Computed properties of AgPCO (P21/m)

AgPCO was built from AgNCO (P21/m) by replacing N by P.

Method
Our DFT code relaxed the cell in r2SCAN+D3(BJ), with our DFT code's soft PAW datasets, plane waves to 500 eV, Gaussian smearing of 0.02 eV. A copy was also relaxed with the hybrid HSE06+D3 (VASP) and rVV10 (VASP).

Computing times, on virtual CPUs of a shared AMD EPYC server
Method | k-points | One run
r2SCAN+D3(BJ) (our DFT code) | 7×4×4 | 46 s on 1 CPU
r2SCAN+D3(BJ) (VASP) | 7×4×4 | not given
rVV10 (VASP) | 7×4×4 | not given
HSE06+D3 (VASP) | 4×2×2 | not given
HSEsol (VASP) | 4×2×2 | not given
One run is the wall time to compute the 8-atom cell from scratch, at fixed geometry with those k-points, plus any analysis of its bands, orbitals and charges, which differs between methods. Semilocal runs correct the energies, forces and stresses of HSE06+D3 (VASP) for a coarse k-mesh, and a single run's time leaves them out.

An atom moved by 1.3 Å as the cell relaxed, so its bonds may not be those that it was built with. The cell's proportions changed by 48% as it relaxed. A machine-learned potential finds that this structure, once disturbed, distorts and gains at least 23 meV per atom. The formation energy's elemental references include diamond-cubic C and orthorhombic P. HSE06+D3 (VASP): In tests on layered crystals, this functional mostly had a layer's own lattice within 1%, but put the layers 2 to 3% too far apart. The HSE06+D3 k-mesh is coarse, which can put its gap about 0.1 eV off.

Properties
Band gap (eV): r2SCAN+D3(BJ) gives 1.81, HSE06+D3 gives 2.96, rVV10 gives 1.65
Formation energy (eV/atom): r2SCAN+D3(BJ) gives −0.137, rVV10 gives −0.189
Volume per atom (Å³): r2SCAN+D3(BJ) gives 19.10, HSE06+D3 gives 20.89, rVV10 gives 19.74
Bulk modulus (GPa): rVV10 gives 15

In r2SCAN+D3(BJ) the gap is indirect; the valence edge is mainly P p and Ag d.

Stability
At 0 K, r2SCAN+D3(BJ) finds a vibration that is very soft or unstable, though rVV10 finds no imaginary vibration at the zone centre.

Structure
data_AgPCO
_symmetry_space_group_name_H-M 'P21/m'
_symmetry_Int_Tables_number 11
_cell_length_a 4.333
_cell_length_b 5.843
_cell_length_c 6.12
_cell_angle_alpha 90
_cell_angle_beta 99.62
_cell_angle_gamma 90
loop_
_atom_site_label
_atom_site_fract_x
_atom_site_fract_y
_atom_site_fract_z
C1 0.2289 0.75 0.418
P1 0.4073 0.75 0.1973
O1 0.1204 0.75 0.5796
Ag1 0 0 0